Relaxed structures: Bi2In2As3Br3

In a sheet of Bi2In2As3Br3, every In atom was replaced by Al or Ga. Each began in the structure of Bi2In2As3Br3, and the atoms and the in-plane lattice relaxed within its symmetry.

A sheet of Bi2In2As3Br3, relaxed in rVV10:
10
Lattice="0 7.0057 0 -4.1785 0 0 0 0 20.234" pbc="T T F"
Bi 0 1.955 6.272
Bi -2.089 5.489 6.338
As 0 4.287 7.834
As -2.089 0.867 7.852
As -2.089 3.108 10.364
Br 0 6.437 10.43
In 0 1.967 11.57
In -2.089 5.076 12.183
Br -2.089 0.39 13.519
Br 0 3.971 13.889

A sheet of Bi2Al2As3Br3, relaxed in rVV10:
10
Lattice="0 6.9963 0 -3.979 0 0 0 0 20.1923" pbc="T T F"
Bi 0 2.571 6.02
Bi -1.989 6.045 6.081
As -1.989 1.401 7.604
As 0 4.86 7.646
As -1.989 3.705 10.591
Br 0 6.971 10.645
Al 0 2.266 10.749
Al -1.989 4.01 12.999
Br 0 2.683 13.975
Br -1.989 5.985 14.135

A sheet of Bi2Ga2As3Br3, unstable to distortion according to a learned potential, relaxed in rVV10:
10
Lattice="0 6.9075 0 -4.065 0 0 0 0 20.3392" pbc="T T F"
Bi 0 2.471 6.229
Bi -2.033 5.924 6.288
As -2.033 1.358 7.821
As 0 4.76 7.833
As -2.033 3.445 10.433
Br 0 6.639 10.805
Ga 0 2.116 11.059
Ga -2.033 4.356 12.743
Br 0 2.772 13.736
Br -2.033 6.142 14.224

A sheet of Bi2Ga2As3Br3, held on the lattice of Bi2In2As3Br3, relaxed in rVV10:
10
Lattice="0 7.0086 0 -4.179 0 0 0 0 20.234" pbc="T T F"
Bi 0 2.485 6.241
Bi -2.089 5.974 6.312
As -2.089 1.359 7.798
As 0 4.806 7.829
As -2.089 3.405 10.27
Br 0 6.756 10.704
Ga 0 2.151 10.971
Ga -2.089 4.491 12.523
Br 0 2.899 13.551
Br -2.089 6.242 14.049
